Relaxed structures: Hf2Zr3N4

One point defect at a time was put into Hf2Zr3N4: Zr vacancy (6-fold site); Zr vacancy (3-fold site). The perfect cell has 36 atoms. Its lattice was held, and the atoms relaxed.

A neutral Zr vacancy (6-fold site) in Hf2Zr3N4 (P-3m1), 36-atom cell, relaxed in r2SCAN:
{"group": "P-3m1", "cell": {"a": 6.459, "c": 13.19}, "sites": [["Hf", "2d", "1/3", "2/3", 0.7934], ["Hf", "6i", 0.164, 0.3281, 0.1958], ["N", "2c", 0, 0, 0.2926], ["N", "2d", "1/3", "2/3", 0.1017], ["N", "6i", 0.0039, 0.5019, 0.2939], ["N", "6i", 0.1738, 0.3476, 0.8946], ["Zr", "2d", "1/3", "2/3", 0.3982], ["Zr", "3e", 0, 0.5, 0], ["Zr", "6i", 0.1664, 0.3328, 0.5999]]}

A neutral Zr vacancy (6-fold site) in Hf2Zr3N4 (P-3m1), 36-atom cell, relaxed in PBEsol:
{"group": "P-3m1", "cell": {"a": 6.417, "c": 13.073}, "sites": [["Hf", "2d", "1/3", "2/3", 0.7937], ["Hf", "6i", 0.1641, 0.3282, 0.1965], ["N", "2c", 0, 0, 0.2953], ["N", "2d", "1/3", "2/3", 0.101], ["N", "6i", 0.0033, 0.5017, 0.2962], ["N", "6i", 0.1731, 0.3463, 0.8956], ["Zr", "2d", "1/3", "2/3", 0.3972], ["Zr", "3e", 0, 0.5, 0], ["Zr", "6i", 0.1664, 0.3328, 0.6016]]}

A neutral Zr vacancy (3-fold site) in Hf2Zr3N4 (P-3m1), 36-atom cell, relaxed in r2SCAN:
{"group": "P3m1", "cell": {"a": 6.459, "c": 13.19}, "sites": [["Hf", "1a", 0, 0, 0.1998], ["Hf", "1c", "2/3", "1/3", 0.8075], ["Hf", "3d", 0.1648, 0.3296, 0.7938], ["Hf", "3d", 0.5004, 0.0009, 0.2018], ["N", "1a", 0, 0, 0.8954], ["N", "1b", "1/3", "2/3", 0.2948], ["N", "1b", "1/3", "2/3", 0.7024], ["N", "1c", "2/3", "1/3", 0.1038], ["N", "3d", 0.0049, 0.5024, 0.8956], ["N", "3d", 0.1666, 0.3332, 0.1039], ["N", "3d", 0.3339, 0.167, 0.2946], ["N", "3d", 0.3464, 0.1732, 0.7075], ["Zr", "1b", "1/3", "2/3", 0.9986], ["Zr", "1c", "2/3", "1/3", 0.4], ["Zr", "3d", 0.1658, 0.3316, 0.399], ["Zr", "3d", 0.3348, 0.1674, 0.9989], ["Zr", "3d", 0.5062, 0.0125, 0.6038]]}

A neutral Zr vacancy (3-fold site) in Hf2Zr3N4 (P-3m1), 36-atom cell, relaxed in PBEsol:
{"group": "P3m1", "cell": {"a": 6.417, "c": 13.073}, "sites": [["Hf", "1a", 0, 0, 0.1998], ["Hf", "1c", "2/3", "1/3", 0.8072], ["Hf", "3d", 0.165, 0.3299, 0.7946], ["Hf", "3d", 0.5004, 0.0008, 0.2018], ["N", "1a", 0, 0, 0.8962], ["N", "1b", "1/3", "2/3", 0.2971], ["N", "1b", "1/3", "2/3", 0.7001], ["N", "1c", "2/3", "1/3", 0.1025], ["N", "3d", 0.0037, 0.5018, 0.8964], ["N", "3d", 0.1667, 0.3334, 0.1031], ["N", "3d", 0.3332, 0.1666, 0.2972], ["N", "3d", 0.3446, 0.1723, 0.7048], ["Zr", "1b", "1/3", "2/3", 0.9985], ["Zr", "1c", "2/3", "1/3", 0.3986], ["Zr", "3d", 0.1663, 0.3326, 0.3978], ["Zr", "3d", 0.3338, 0.1669, 0.9987], ["Zr", "3d", 0.5058, 0.0117, 0.6053]]}
